Relaxed structures: TiCoSi

Films of TiCoSi with (010) faces were cut to different thicknesses. Each has the bulk's composition, and bare surfaces. Indices refer to the conventional cell of the ordered crystal (P21/m). The in-plane lattice was held at the bulk's, and all atoms relaxed.

The (010) surface of TiCoSi (P21/m), 3.6 Å film, spin-polarized, relaxed in PBEsol:
18
Lattice="10.335 0.0011 0 -0.0352 6.0365 0 0 0 14.8231" pbc="T T F"
Si 0.473 0.589 6.093
Ti 2.946 5.932 6.239
Ti 4.626 2.831 6.309
Si 6.51 4.701 6.592
Co 8.567 0.219 6.741
Si 7.515 2.245 6.773
Ti 0.48 4.123 6.778
Co 5.786 0.877 6.925
Co 1.916 2.088 6.979
Co 8.384 3.95 7.844
Co 4.514 5.161 7.898
Ti 9.82 1.914 8.045
Si 2.785 3.793 8.05
Co 1.733 5.819 8.082
Si 3.789 1.336 8.231
Ti 5.674 3.206 8.514
Ti 7.354 0.106 8.584
Si 9.827 5.449 8.73

The (010) surface of TiCoSi (P21/m), 5.5 Å film, relaxed in PBEsol:
27
Lattice="10.335 0.0011 0 -0.0352 6.0365 0 0 0 16.6463" pbc="T T F"
Si 5.729 4.709 6.273
Si 1.115 1.322 6.422
Si 7.75 1.76 6.382
Co 5.623 0.941 6.517
Ti 3.694 2.912 6.513
Ti 3.239 5.906 6.537
Co 7.916 4.037 6.646
Ti 0.756 4.059 6.652
Co 9.388 0.242 6.756
Ti 7.153 0.046 8.323
Si 4.499 1.347 8.323
Co 2.249 2.031 8.323
Ti 9.683 1.995 8.323
Ti 6.57 3.118 8.323
Si 2.596 4.27 8.323
Si 9.289 4.621 8.323
Co 4.7 5.082 8.323
Co 0.988 5.869 8.323
Co 9.388 0.242 9.89
Co 7.916 4.037 10
Ti 0.756 4.059 9.994
Co 5.623 0.941 10.129
Ti 3.694 2.912 10.133
Ti 3.239 5.906 10.109
Si 1.115 1.322 10.225
Si 7.75 1.76 10.265
Si 5.729 4.709 10.374

The (010) surface of TiCoSi (P21/m), 7.3 Å film, relaxed in PBEsol:
36
Lattice="10.335 0.0011 0 -0.0352 6.0365 0 0 0 18.4694" pbc="T T F"
Si 7.708 1.699 6.244
Si 5.736 4.759 6.247
Si 1.069 1.217 6.414
Co 5.559 1.005 6.608
Ti 3.641 2.999 6.579
Ti 3.232 5.912 6.552
Co 9.341 0.194 6.716
Co 7.962 3.978 6.67
Ti 0.82 4.199 6.681
Ti 7.185 0.001 8.137
Ti 6.502 3.007 8.135
Ti 9.571 1.99 8.195
Co 2.125 2.129 8.247
Co 4.712 5.166 8.299
Co 0.91 5.9 8.346
Si 4.333 1.389 8.394
Si 9.312 4.614 8.369
Si 2.588 4.352 8.472
Si 7.712 1.686 9.998
Co 9.39 0.137 10.124
Si 0.988 1.423 10.101
Si 5.967 4.648 10.075
Co 5.588 0.872 10.17
Co 8.175 3.908 10.222
Ti 3.798 3.031 10.335
Ti 0.728 4.048 10.274
Ti 3.115 6.036 10.332
Ti 9.48 1.838 11.789
Co 2.338 2.059 11.799
Co 0.958 5.844 11.754
Ti 7.068 0.126 11.918
Ti 6.659 3.039 11.89
Co 4.741 5.033 11.861
Si 9.231 4.82 12.055
Si 4.564 1.278 12.222
Si 2.592 4.338 12.225
